Relaxed structures: Ba3NiO4

In Ba3NiO4, every Ni atom was replaced by Mn, Pd or Pt. Each began in the structure of Ba3NiO4, and the atoms and the lattice relaxed within its symmetry.

Ba3MnO4 (R-3c), spin-polarized, relaxed in PBEsol (VASP):
{"group": "R-3c", "cell": {"a": 7.755, "c": 16.805}, "sites": [["Ba", "18e", 0, 0.421, 0.25], ["Mn", "6a", 0, 0, 0.25], ["O", "6b", 0, 0, 0], ["O", "18e", 0, 0.2315, 0.75]]}

Ba3PdO4 (R-3c), relaxed in PBEsol (VASP):
{"group": "R-3c", "cell": {"a": 7.889, "c": 16.34}, "sites": [["Ba", "18e", 0, 0.4139, 0.25], ["O", "6b", 0, 0, 0], ["O", "18e", 0, 0.2524, 0.75], ["Pd", "6a", 0, 0, 0.25]]}

Ba3PtO4 (R-3c), unstable to distortion according to a learned potential, relaxed in PBEsol (VASP):
{"group": "R-3c", "cell": {"a": 7.893, "c": 16.394}, "sites": [["Ba", "18e", 0, 0.4155, 0.25], ["O", "6b", 0, 0, 0], ["O", "18e", 0, 0.2527, 0.75], ["Pt", "6a", 0, 0, 0.25]]}
